Relaxed structures: Cu3SbS4

In Cu3SbS4, one Sb atom in 4 was replaced by Ru or Ag. All runs used one cell of 32 atoms, in which the atoms and the lattice relaxed.

Ru substituting for Sb in Cu3SbS4 (I-42m), 1 in 4, relaxed in r2SCAN:
{"group": "I-4m2", "cell": {"a": 7.517, "c": 21.393}, "sites": [["Cu", "4e", 0, 0, 0.2481], ["Cu", "4f", 0, 0.5, 0.5036], ["Cu", "16j", 0.2434, 0.249, 0.6223], ["Ru", "2b", 0, 0, 0.5], ["S", "8i", 0, 0.2358, 0.3157], ["S", "8i", 0, 0.2405, 0.8182], ["S", "8i", 0, 0.2434, 0.5602], ["S", "8i", 0, 0.2641, 0.0652], ["Sb", "2a", 0, 0, 0], ["Sb", "2c", 0, 0.5, 0.25], ["Sb", "2d", 0, 0.5, 0.75]]}

Ru substituting for Sb in Cu3SbS4 (I-42m), 1 in 4, relaxed in PBEsol:
{"group": "I-4m2", "cell": {"a": 7.463, "c": 21.2}, "sites": [["Cu", "4e", 0, 0, 0.2474], ["Cu", "4f", 0, 0.5, 0.5041], ["Cu", "16j", 0.2448, 0.2481, 0.6225], ["Ru", "2b", 0, 0, 0.5], ["S", "8i", 0, 0.2307, 0.3162], ["S", "8i", 0, 0.2368, 0.8198], ["S", "8i", 0, 0.2433, 0.5606], ["S", "8i", 0, 0.2693, 0.0656], ["Sb", "2a", 0, 0, 0], ["Sb", "2c", 0, 0.5, 0.25], ["Sb", "2d", 0, 0.5, 0.75]]}

Ru substituting for Sb in Cu3SbS4 (I-42m), 1 in 4, relaxed in r2SCAN+D3(BJ):
{"group": "I-4m2", "cell": {"a": 7.471, "c": 21.262}, "sites": [["Cu", "4e", 0, 0, 0.2482], ["Cu", "4f", 0, 0.5, 0.5037], ["Cu", "16j", 0.2436, 0.2492, 0.6224], ["Ru", "2b", 0, 0, 0.5], ["S", "8i", 0, 0.2355, 0.3158], ["S", "8i", 0, 0.24, 0.8182], ["S", "8i", 0, 0.2441, 0.5604], ["S", "8i", 0, 0.2647, 0.0652], ["Sb", "2a", 0, 0, 0], ["Sb", "2c", 0, 0.5, 0.25], ["Sb", "2d", 0, 0.5, 0.75]]}

Ru substituting for Sb in Cu3SbS4 (I-42m), 1 in 4, relaxed in HSE06:
{"group": "I-4m2", "cell": {"a": 7.566, "c": 21.524}, "sites": [["Cu", "4e", 0, 0, 0.2487], ["Cu", "4f", 0, 0.5, 0.5033], ["Cu", "16j", 0.2425, 0.2496, 0.6224], ["Ru", "2b", 0, 0, 0.5], ["S", "8i", 0, 0.2401, 0.559], ["S", "8i", 0, 0.2437, 0.3144], ["S", "8i", 0, 0.2474, 0.8161], ["S", "8i", 0, 0.2562, 0.0642], ["Sb", "2a", 0, 0, 0], ["Sb", "2c", 0, 0.5, 0.25], ["Sb", "2d", 0, 0.5, 0.75]]}

Ag substituting for Sb in Cu3SbS4 (I-42m), 1 in 4, relaxed in r2SCAN:
{"group": "I-4m2", "cell": {"a": 7.573, "c": 21.383}, "sites": [["Ag", "2b", 0, 0, 0.5], ["Cu", "4e", 0, 0, 0.2521], ["Cu", "4f", 0, 0.5, 0.504], ["Cu", "16j", 0.2437, 0.2532, 0.6236], ["S", "8i", 0, 0.2333, 0.815], ["S", "8i", 0, 0.2388, 0.3183], ["S", "8i", 0, 0.2633, 0.0655], ["S", "8i", 0, 0.2641, 0.5656], ["Sb", "2a", 0, 0, 0], ["Sb", "2c", 0, 0.5, 0.25], ["Sb", "2d", 0, 0.5, 0.75]]}

Ag substituting for Sb in Cu3SbS4 (I-42m), 1 in 4, relaxed in PBEsol:
{"group": "I-4m2", "cell": {"a": 7.518, "c": 21.159}, "sites": [["Ag", "2b", 0, 0, 0.5], ["Cu", "4e", 0, 0, 0.2515], ["Cu", "4f", 0, 0.5, 0.5035], ["Cu", "16j", 0.245, 0.2525, 0.6235], ["S", "8i", 0, 0.2295, 0.8169], ["S", "8i", 0, 0.2337, 0.3188], ["S", "8i", 0, 0.2634, 0.5653], ["S", "8i", 0, 0.2685, 0.0662], ["Sb", "2a", 0, 0, 0], ["Sb", "2c", 0, 0.5, 0.25], ["Sb", "2d", 0, 0.5, 0.75]]}

Ag substituting for Sb in Cu3SbS4 (I-42m), 1 in 4, relaxed in r2SCAN+D3(BJ):
{"group": "I-4m2", "cell": {"a": 7.526, "c": 21.249}, "sites": [["Ag", "2b", 0, 0, 0.5], ["Cu", "4e", 0, 0, 0.2524], ["Cu", "4f", 0, 0.5, 0.5037], ["Cu", "16j", 0.2441, 0.2534, 0.6237], ["S", "8i", 0, 0.2328, 0.815], ["S", "8i", 0, 0.2386, 0.3184], ["S", "8i", 0, 0.2638, 0.0657], ["S", "8i", 0, 0.2642, 0.5656], ["Sb", "2a", 0, 0, 0], ["Sb", "2c", 0, 0.5, 0.25], ["Sb", "2d", 0, 0.5, 0.75]]}

Ag substituting for Sb in Cu3SbS4 (I-42m), 1 in 4, relaxed in HSE06:
{"group": "I-4m2", "cell": {"a": 7.631, "c": 21.413}, "sites": [["Ag", "2b", 0, 0, 0.5], ["Cu", "4e", 0, 0, 0.2528], ["Cu", "4f", 0, 0.5, 0.5046], ["Cu", "16j", 0.2408, 0.2545, 0.6236], ["S", "8i", 0, 0.2415, 0.8131], ["S", "8i", 0, 0.2471, 0.3168], ["S", "8i", 0, 0.2542, 0.0649], ["S", "8i", 0, 0.2635, 0.5644], ["Sb", "2a", 0, 0, 0], ["Sb", "2c", 0, 0.5, 0.25], ["Sb", "2d", 0, 0.5, 0.75]]}
